Monoclinic Pt2BiN3 from first principles

Pt2BiN3 was derived from PtN2 (Pa-3) by replacing 25% of the N by As in an ordered pattern, then replacing As by Bi.

Method
VASP relaxed the cell in r2SCAN, with PBE PAW potentials (N, Pt, Bi_d), a 520 eV cutoff, Gaussian smearing of 0.1 eV. That geometry also served for the hybrid HSE06 (VASP). A copy was also relaxed with PBEsol (VASP) and the machine-learned potential PET-MAD-S 1.6.

Computing times, on virtual CPUs of a shared Intel Xeon server
Method | k-points | One run
r2SCAN (VASP) | 7×6×7 | not given
r2SCAN (GPAW) | 7×6×7 | 18 min on 8 CPUs
PBEsol (VASP) | 7×6×7 | not given
HSE06 (VASP) | 6×6×6 | not given
PET-MAD-S 1.6 | n/a | under 1 s on 1 CPU
One run is the wall time to compute the 12-atom cell from scratch, at fixed geometry with those k-points, plus any analysis of its bands, orbitals and charges, which differs between methods. HSE06 (VASP) takes its exact exchange from every second k-point along each axis.

The cell's proportions changed by 26% as it relaxed. HSE06 tends to make a metal's bands too wide and its moments too large, so a GGA is often nearer to measurement. The density of states is a broadened average over interpolated bands, and can be 20% or more from the value at the Fermi level itself.

Structure
The crystal is monoclinic (P21). Its primitive cell in fractional coordinates:
a, b, c = 5.865, 6.423, 4.932 Å; α, β, γ = 89.23°, 90°, 90°
Bi 0.3906 0.3776 0.3875
Bi 0.8906 0.1224 0.6125
N 0.6273 0.6373 0.5604
N 0.0428 0.5674 0.8869
N 0.8936 0.5423 0.0518
N 0.1273 0.8627 0.4396
N 0.5428 0.9326 0.1131
N 0.3936 0.9577 0.9482
Pt 0.0707 0.0031 0.0816
Pt 0.4751 0.9426 0.5201
Pt 0.5707 0.4969 0.9184
Pt 0.9751 0.5574 0.4799

Properties
Property | r2SCAN | HSE06 | PBEsol | PET-MAD-S 1.6
Formation energy (eV/atom) | 0.602 | n/a | 0.554 | 0.645
Volume per atom (Å³) | 15.48 | n/a | 15.10 | 15.61
Bulk modulus (GPa) | n/a | n/a | n/a | 93
Density of states within 0.4 eV of E_F (states/eV per atom) | 0.25 | 0.11 | 0.31 | n/a

It has no band gap in r2SCAN. It has none in HSE06 either.

Stability
At 0 K, PET-MAD-S 1.6 finds no imaginary vibration in a supercell of 24 atoms. In r2SCAN it is unstable against its elements.